Relaxed structures: Mo4As3P

One point defect at a time was put into Mo4As3P: P vacancy; As interstitial. The perfect cell has 32 atoms. Its lattice was held, and the atoms relaxed.

A neutral P vacancy in Mo4As3P (Pm), 32-atom cell, relaxed in r2SCAN:
31
Lattice="-5.943 0 6.3391 5.9694 0 6.3641 -5.9562 6.6975 -0.0125" pbc="T T T"
Mo -3.063 1.674 1.951
Mo -3.052 5.029 1.993
As -4.83 3.33 2.691
As -4.827 6.696 2.72
As -1.155 1.674 3.629
As -7.094 5.025 3.649
As -1.138 5.021 3.662
Mo -2.95 3.372 4.379
Mo -2.975 6.628 4.402
Mo -8.906 6.674 4.366
Mo 0.174 0.047 5.215
Mo -5.785 3.323 5.168
Mo 0.174 3.302 5.215
P -4.086 1.674 5.9
P -4.118 5.046 5.938
As -7.79 3.309 6.742
As -1.844 0.002 6.768
As 4.122 0.039 6.767
As -1.844 3.347 6.768
Mo 0.043 1.674 7.309
Mo -5.951 1.674 7.467
Mo -5.999 5.022 7.479
Mo -0.042 5.024 7.491
Mo -3.034 1.674 8.339
Mo -3.039 5.017 8.344
As 1.139 0.019 9.055
As -4.814 3.35 9.071
As -1.232 1.674 10.068
Mo -2.962 3.418 10.754
Mo 0.184 0.025 11.532
P -4.105 5 12.29

A neutral P vacancy in Mo4As3P (Pm), 32-atom cell, relaxed in PBEsol:
31
Lattice="-5.8784 0 6.35 5.8998 0 6.3706 -5.8891 6.595 -0.0103" pbc="T T T"
Mo -3.03 1.649 1.95
Mo -3.014 4.948 1.987
As -4.797 3.282 2.716
As -4.791 6.592 2.747
As -1.121 1.649 3.613
As -1.109 4.942 3.65
As -6.998 4.951 3.64
Mo -2.923 3.313 4.392
Mo -2.941 6.542 4.412
Mo -8.813 6.579 4.382
Mo 0.165 0.053 5.22
Mo 0.165 3.245 5.22
Mo -5.724 3.276 5.175
P -4.017 1.649 5.932
P -4.049 4.976 5.966
As -7.726 3.255 6.731
As -7.739 6.594 6.75
As 4.052 0.043 6.752
As -1.85 3.299 6.76
Mo 0.022 1.649 7.364
Mo -5.879 1.649 7.491
Mo -5.931 4.941 7.497
Mo -0.041 4.951 7.507
Mo -3.003 1.649 8.342
Mo -3.004 4.945 8.347
As 1.103 0.016 9.087
As -4.781 3.3 9.107
As -1.174 1.649 10.039
Mo -2.93 3.351 10.772
Mo 0.176 0.021 11.545
P -4.038 4.917 12.326

A neutral As interstitial in Mo4As3P (Pm), 32-atom cell, relaxed in r2SCAN:
33
Lattice="-5.943 0 6.3391 5.9694 0 6.3641 -5.9562 6.6975 -0.0125" pbc="T T T"
Mo -3.138 1.674 2.039
Mo -3.038 5.017 2.062
As -4.914 3.494 2.6
As 1.136 0.024 2.794
As -7.022 5.032 3.644
As -1.128 1.674 3.683
As -1.066 5.015 3.656
P -4.295 1.674 4.033
Mo -8.845 6.55 4.545
Mo -2.956 6.612 4.478
Mo -2.888 3.496 4.557
Mo -5.774 3.278 5.111
Mo 0.166 0.025 5.233
Mo 0.166 3.323 5.233
P 1.874 1.674 5.936
P -10.083 5.032 5.987
P -4.126 5.014 6
As -3.904 1.674 6.286
As 4.088 0.037 6.817
As -7.824 3.312 6.792
As -1.785 3.413 6.879
As -7.741 6.633 6.866
Mo -0.034 1.674 7.443
Mo -6.008 4.884 7.48
Mo -0.052 5.162 7.493
Mo -6.038 1.674 7.555
Mo -3.024 5.029 8.414
Mo -2.991 1.674 8.508
As -4.9 6.552 8.952
As -4.807 3.325 9.133
As -1.226 1.674 10.1
Mo -2.942 3.434 10.829
Mo 0.196 0.07 11.475

A neutral As interstitial in Mo4As3P (Pm), 32-atom cell, relaxed in PBEsol:
33
Lattice="-5.8784 0 6.35 5.8998 0 6.3706 -5.8891 6.595 -0.0103" pbc="T T T"
Mo -3.101 1.649 2.045
Mo -3.004 4.947 2.05
As -4.871 3.454 2.618
As 1.106 0.027 2.815
As -1.048 4.938 3.64
As -6.938 4.954 3.63
As -1.105 1.649 3.686
P -4.264 1.649 4.043
Mo -8.736 6.451 4.547
Mo -2.923 6.53 4.485
Mo -2.847 3.441 4.557
Mo -5.718 3.253 5.13
Mo 0.163 0.003 5.241
Mo 0.163 3.294 5.241
P 1.855 1.649 5.963
P -4.05 4.94 6.03
P -9.939 4.952 6.02
As -3.869 1.649 6.301
As 4.016 0.043 6.808
As -7.762 3.255 6.787
As -1.779 3.357 6.872
As -7.668 6.536 6.862
Mo -0.032 1.649 7.487
Mo -5.943 4.802 7.495
Mo -0.054 5.09 7.505
Mo -5.98 1.649 7.58
Mo -2.993 4.946 8.41
Mo -2.954 1.649 8.512
As -4.86 6.438 8.978
As -4.772 3.271 9.165
As -1.178 1.649 10.085
Mo -2.912 3.362 10.845
Mo 0.182 0.045 11.5
